Relaxed structures: HfZr2CN2

A uniaxial stress strained HfZr2CN2 along [010]. Positive strain is tensile. Indices refer to the conventional cell of the ordered crystal (C2). The atoms and the rest of the lattice relaxed, so that the only stress is the imposed one.

HfZr2CN2 (C2), relaxed in PBE (VASP):
{"group": "C2", "cell": {"a": 5.647, "b": 9.798, "c": 5.65, "beta": 109.3}, "sites": [["C", "4c", 0.2494, 0.4211, 0.7531], ["Hf", "2a", 0, 0.0837, 0], ["Hf", "2a", 0, 0.4197, 0], ["N", "4c", 0.2437, 0.2542, 0.2446], ["N", "4c", 0.2493, 0.0832, 0.7553], ["Zr", "2a", 0, 0.7553, 0], ["Zr", "2b", 0, 0.2554, 0.5], ["Zr", "2b", 0, 0.5841, 0.5], ["Zr", "2b", 0, 0.9196, 0.5]]}

HfZr2CN2 (C2), +1.2% uniaxial strain along [010], relaxed in PBE (VASP):
{"group": "C2", "cell": {"a": 5.635, "b": 9.916, "c": 5.636, "beta": 109.41}, "sites": [["C", "4c", 0.2494, 0.9212, 0.2531], ["Hf", "2b", 0, 0.5833, 0.5], ["Hf", "2b", 0, 0.9197, 0.5], ["N", "4c", 0.2438, 0.7541, 0.7447], ["N", "4c", 0.2493, 0.5832, 0.2552], ["Zr", "2a", 0, 0.0835, 0], ["Zr", "2a", 0, 0.4196, 0], ["Zr", "2a", 0, 0.756, 0], ["Zr", "2b", 0, 0.2557, 0.5]]}

HfZr2CN2 (C2), +2.4% uniaxial strain along [010], relaxed in PBE (VASP):
{"group": "C2", "cell": {"a": 5.622, "b": 10.033, "c": 5.622, "beta": 109.5}, "sites": [["C", "4c", 0.2494, 0.4213, 0.7531], ["Hf", "2a", 0, 0.0828, 0], ["Hf", "2a", 0, 0.4197, 0], ["N", "4c", 0.2439, 0.2541, 0.2449], ["N", "4c", 0.2493, 0.0832, 0.7551], ["Zr", "2a", 0, 0.7561, 0], ["Zr", "2b", 0, 0.2565, 0.5], ["Zr", "2b", 0, 0.583, 0.5], ["Zr", "2b", 0, 0.9197, 0.5]]}

HfZr2CN2 (C2), +3.6% uniaxial strain along [010], relaxed in PBE (VASP):
{"group": "C2", "cell": {"a": 5.609, "b": 10.151, "c": 5.608, "beta": 109.56}, "sites": [["C", "4c", 0.2494, 0.9214, 0.253], ["Hf", "2b", 0, 0.5824, 0.5], ["Hf", "2b", 0, 0.9197, 0.5], ["N", "4c", 0.244, 0.754, 0.745], ["N", "4c", 0.2494, 0.5832, 0.2551], ["Zr", "2a", 0, 0.0825, 0], ["Zr", "2a", 0, 0.4197, 0], ["Zr", "2a", 0, 0.757, 0], ["Zr", "2b", 0, 0.2566, 0.5]]}

HfZr2CN2 (C2), +3.6% uniaxial strain along [010], other dimensions held, relaxed in PBE (VASP):
{"group": "C2", "cell": {"a": 5.647, "b": 10.151, "c": 5.65, "beta": 109.3}, "sites": [["C", "4c", 0.2495, 0.4214, 0.7532], ["Hf", "2a", 0, 0.0822, 0], ["Hf", "2a", 0, 0.4197, 0], ["N", "4c", 0.2437, 0.2542, 0.2448], ["N", "4c", 0.2494, 0.0829, 0.7553], ["Zr", "2a", 0, 0.7568, 0], ["Zr", "2b", 0, 0.2572, 0.5], ["Zr", "2b", 0, 0.5823, 0.5], ["Zr", "2b", 0, 0.9198, 0.5]]}
